Relaxed structures: Ba3CaFe2O9

In Ba3CaFe2O9, every O atom was replaced by S or Se. Each began in the structure of Ba3CaFe2O9, and the atoms and the lattice relaxed within its symmetry.

Ba3CaFe2O9 (P-3m1), spin-polarized, relaxed in PBEsol:
{"group": "P-3m1", "cell": {"a": 5.627, "c": 6.997}, "sites": [["Ba", "1a", 0, 0, 0], ["Ba", "2d", "1/3", "2/3", 0.3161], ["Ca", "1b", 0, 0, 0.5], ["Fe", "2d", "1/3", "2/3", 0.8348], ["O", "3e", 0, 0.5, 0], ["O", "6i", 0.1824, 0.3647, 0.6928]]}

Ba3CaFe2Se9 (P3m1), spin-polarized, not the ground state, unstable to distortion according to a learned potential, relaxed in r2SCAN:
{"group": "P3m1", "cell": {"a": 6.842, "c": 10.45}, "sites": [["Ba", "1a", 0, 0, 0.9917], ["Ba", "1b", "1/3", "2/3", 0.2502], ["Ba", "1c", "2/3", "1/3", 0.735], ["Ca", "1a", 0, 0, 0.5045], ["Fe", "1b", "1/3", "2/3", 0.8571], ["Fe", "1c", "2/3", "1/3", 0.1812], ["Se", "3d", 0.1683, 0.3367, 0.7014], ["Se", "3d", 0.3229, 0.1615, 0.2965], ["Se", "3d", 0.5045, 0.0089, 0.9956]]}

Ba3CaFe2Se9 (P3m1), spin-polarized, not the ground state, unstable to distortion according to a learned potential, relaxed in HSE06:
{"group": "P3m1", "cell": {"a": 6.775, "c": 10.735}, "sites": [["Ba", "1a", 0, 0, 0.9958], ["Ba", "1b", "1/3", "2/3", 0.2464], ["Ba", "1c", "2/3", "1/3", 0.746], ["Ca", "1a", 0, 0, 0.5014], ["Fe", "1b", "1/3", "2/3", 0.8476], ["Fe", "1c", "2/3", "1/3", 0.1727], ["Se", "3d", 0.1641, 0.3282, 0.7041], ["Se", "3d", 0.3224, 0.1612, 0.2955], ["Se", "3d", 0.5029, 0.0057, 0.9972]]}

Ba3CaFe2Se9 (P3m1), spin-polarized, not the ground state, unstable to distortion according to a learned potential, relaxed in HISS:
{"group": "P3m1", "cell": {"a": 6.775, "c": 10.7}, "sites": [["Ba", "1a", 0, 0, 0.9988], ["Ba", "1b", "1/3", "2/3", 0.2496], ["Ba", "1c", "2/3", "1/3", 0.7449], ["Ca", "1a", 0, 0, 0.5006], ["Fe", "1b", "1/3", "2/3", 0.8466], ["Fe", "1c", "2/3", "1/3", 0.1695], ["Se", "3d", 0.1644, 0.3288, 0.7033], ["Se", "3d", 0.3244, 0.1622, 0.2958], ["Se", "3d", 0.5022, 0.0043, 0.9975]]}
